Relaxed structures: VRu

In VRu, every V atom was replaced by Nb, Mo or Ta. Each began in the structure of VRu, and the atoms and the lattice relaxed within its symmetry.

VRu (P4/nmm), relaxed in r2SCAN (our DFT code):
{"group": "P4/nmm", "origin": 2, "cell": {"a": 2.94, "c": 6.212}, "sites": [["Ru", "2c", 0.25, 0.25, 0.3445], ["V", "2c", 0.25, 0.25, 0.8739]]}

VRu (P4/nmm), relaxed in PBEsol (our DFT code):
{"group": "P4/nmm", "origin": 2, "cell": {"a": 2.921, "c": 6.179}, "sites": [["Ru", "2c", 0.25, 0.25, 0.345], ["V", "2c", 0.25, 0.25, 0.8758]]}

VRu (P4/nmm), relaxed in AM05 (VASP):
{"group": "P4/nmm", "origin": 2, "cell": {"a": 2.917, "c": 6.169}, "sites": [["Ru", "2c", 0.25, 0.25, 0.3459], ["V", "2c", 0.25, 0.25, 0.8761]]}

VRu (P4/nmm), relaxed in SOGGA11 (VASP):
{"group": "P4/nmm", "origin": 2, "cell": {"a": 2.989, "c": 6.261}, "sites": [["Ru", "2c", 0.25, 0.25, 0.3433], ["V", "2c", 0.25, 0.25, 0.8696]]}

VRu (P4/nmm), relaxed in LAK (VASP):
{"group": "P4/nmm", "origin": 2, "cell": {"a": 2.979, "c": 6.31}, "sites": [["Ru", "2c", 0.25, 0.25, 0.3439], ["V", "2c", 0.25, 0.25, 0.8737]]}

VRu (P4/nmm), relaxed in HSE06 (our DFT code):
{"group": "P4/nmm", "origin": 2, "cell": {"a": 2.919, "c": 6.201}, "sites": [["Ru", "2c", 0.25, 0.25, 0.3446], ["V", "2c", 0.25, 0.25, 0.8728]]}

VRu (P4/nmm), relaxed in LDA (SIESTA):
{"group": "P4/nmm", "origin": 2, "cell": {"a": 2.908, "c": 6.141}, "sites": [["Ru", "2c", 0.25, 0.25, 0.3451], ["V", "2c", 0.25, 0.25, 0.8763]]}

NbRu (P4/nmm), relaxed in AM05 (VASP):
{"group": "P4/nmm", "origin": 2, "cell": {"a": 3.141, "c": 6.309}, "sites": [["Nb", "2c", 0.25, 0.25, 0.8586], ["Ru", "2c", 0.25, 0.25, 0.3558]]}

NbRu (P4/nmm), relaxed in SOGGA11 (VASP):
{"group": "P4/nmm", "origin": 2, "cell": {"a": 3.168, "c": 6.396}, "sites": [["Nb", "2c", 0.25, 0.25, 0.8565], ["Ru", "2c", 0.25, 0.25, 0.3476]]}

NbRu (P4/nmm), relaxed in LAK (VASP):
{"group": "P4/nmm", "origin": 2, "cell": {"a": 3.203, "c": 6.526}, "sites": [["Nb", "2c", 0.25, 0.25, 0.857], ["Ru", "2c", 0.25, 0.25, 0.3555]]}

NbRu (P4/nmm), relaxed in HSE06 (our DFT code):
{"group": "P4/nmm", "origin": 2, "cell": {"a": 3.13, "c": 6.441}, "sites": [["Nb", "2c", 0.25, 0.25, 0.8575], ["Ru", "2c", 0.25, 0.25, 0.3551]]}

NbRu (P4/nmm), relaxed in LDA (SIESTA):
{"group": "P4/nmm", "origin": 2, "cell": {"a": 3.138, "c": 6.273}, "sites": [["Nb", "2c", 0.25, 0.25, 0.8585], ["Ru", "2c", 0.25, 0.25, 0.3558]]}

MoRu (P4/nmm), unstable to distortion according to a learned potential, relaxed in r2SCAN (our DFT code):
{"group": "P4/nmm", "origin": 2, "cell": {"a": 3.162, "c": 5.984}, "sites": [["Mo", "2c", 0.25, 0.25, 0.8591], ["Ru", "2c", 0.25, 0.25, 0.3491]]}

MoRu (P4/nmm), unstable to distortion according to a learned potential, relaxed in PBEsol (our DFT code):
{"group": "P4/nmm", "origin": 2, "cell": {"a": 3.159, "c": 5.883}, "sites": [["Mo", "2c", 0.25, 0.25, 0.8588], ["Ru", "2c", 0.25, 0.25, 0.3518]]}

MoRu (P4/nmm), unstable to distortion according to a learned potential, relaxed in AM05 (VASP):
{"group": "P4/nmm", "origin": 2, "cell": {"a": 3.154, "c": 5.875}, "sites": [["Mo", "2c", 0.25, 0.25, 0.859], ["Ru", "2c", 0.25, 0.25, 0.3522]]}

MoRu (P4/nmm), unstable to distortion according to a learned potential, relaxed in SOGGA11 (VASP):
{"group": "P4/nmm", "origin": 2, "cell": {"a": 3.164, "c": 6.018}, "sites": [["Mo", "2c", 0.25, 0.25, 0.8573], ["Ru", "2c", 0.25, 0.25, 0.3436]]}

MoRu (P4/nmm), unstable to distortion according to a learned potential, relaxed in LAK (VASP):
{"group": "P4/nmm", "origin": 2, "cell": {"a": 3.187, "c": 6.176}, "sites": [["Mo", "2c", 0.25, 0.25, 0.8596], ["Ru", "2c", 0.25, 0.25, 0.3458]]}

MoRu (P4/nmm), unstable to distortion according to a learned potential, relaxed in HSE06 (our DFT code):
{"group": "P4/nmm", "origin": 2, "cell": {"a": 3.127, "c": 6.028}, "sites": [["Mo", "2c", 0.25, 0.25, 0.8596], ["Ru", "2c", 0.25, 0.25, 0.3467]]}

MoRu (P4/nmm), unstable to distortion according to a learned potential, relaxed in LDA (SIESTA):
{"group": "P4/nmm", "origin": 2, "cell": {"a": 3.154, "c": 5.832}, "sites": [["Mo", "2c", 0.25, 0.25, 0.8587], ["Ru", "2c", 0.25, 0.25, 0.3529]]}

TaRu (P4/nmm), relaxed in AM05 (VASP):
{"group": "P4/nmm", "origin": 2, "cell": {"a": 3.136, "c": 6.352}, "sites": [["Ru", "2c", 0.25, 0.25, 0.3566], ["Ta", "2c", 0.25, 0.25, 0.8587]]}

TaRu (P4/nmm), relaxed in SOGGA11 (VASP):
{"group": "P4/nmm", "origin": 2, "cell": {"a": 3.178, "c": 6.483}, "sites": [["Ru", "2c", 0.25, 0.25, 0.351], ["Ta", "2c", 0.25, 0.25, 0.8559]]}

TaRu (P4/nmm), relaxed in LAK (VASP):
{"group": "P4/nmm", "origin": 2, "cell": {"a": 3.191, "c": 6.554}, "sites": [["Ru", "2c", 0.25, 0.25, 0.3569], ["Ta", "2c", 0.25, 0.25, 0.8577]]}

TaRu (P4/nmm), relaxed in HSE06 (our DFT code):
{"group": "P4/nmm", "origin": 2, "cell": {"a": 3.129, "c": 6.472}, "sites": [["Ru", "2c", 0.25, 0.25, 0.3569], ["Ta", "2c", 0.25, 0.25, 0.8575]]}

TaRu (P4/nmm), relaxed in LDA (SIESTA):
{"group": "P4/nmm", "origin": 2, "cell": {"a": 3.121, "c": 6.312}, "sites": [["Ru", "2c", 0.25, 0.25, 0.3556], ["Ta", "2c", 0.25, 0.25, 0.8593]]}

TaRu (P4/nmm), held on the lattice of VRu, relaxed in r2SCAN (our DFT code):
{"group": "P4/nmm", "origin": 2, "cell": {"a": 2.94, "c": 6.212}, "sites": [["Ru", "2c", 0.25, 0.25, 0.3631], ["Ta", "2c", 0.25, 0.25, 0.8619]]}

TaRu (P4/nmm), held on the lattice of VRu, relaxed in PBEsol (our DFT code):
{"group": "P4/nmm", "origin": 2, "cell": {"a": 2.921, "c": 6.179}, "sites": [["Ru", "2c", 0.25, 0.25, 0.3636], ["Ta", "2c", 0.25, 0.25, 0.8626]]}

TaRu (P4/nmm), held on the lattice of VRu, relaxed in AM05 (VASP):
{"group": "P4/nmm", "origin": 2, "cell": {"a": 2.917, "c": 6.169}, "sites": [["Ru", "2c", 0.25, 0.25, 0.3642], ["Ta", "2c", 0.25, 0.25, 0.8627]]}

TaRu (P4/nmm), held on the lattice of VRu, relaxed in SOGGA11 (VASP):
{"group": "P4/nmm", "origin": 2, "cell": {"a": 2.989, "c": 6.261}, "sites": [["Ru", "2c", 0.25, 0.25, 0.3608], ["Ta", "2c", 0.25, 0.25, 0.8597]]}

TaRu (P4/nmm), held on the lattice of VRu, relaxed in LAK (VASP):
{"group": "P4/nmm", "origin": 2, "cell": {"a": 2.98, "c": 6.31}, "sites": [["Ru", "2c", 0.25, 0.25, 0.3633], ["Ta", "2c", 0.25, 0.25, 0.861]]}

TaRu (P4/nmm), held on the lattice of VRu, relaxed in HSE06 (our DFT code):
{"group": "P4/nmm", "origin": 2, "cell": {"a": 2.919, "c": 6.198}, "sites": [["Ru", "2c", 0.25, 0.25, 0.3629], ["Ta", "2c", 0.25, 0.25, 0.8608]]}

TaRu (P4/nmm), held on the lattice of VRu, relaxed in LDA (SIESTA):
{"group": "P4/nmm", "origin": 2, "cell": {"a": 2.908, "c": 6.141}, "sites": [["Ru", "2c", 0.25, 0.25, 0.3628], ["Ta", "2c", 0.25, 0.25, 0.8635]]}
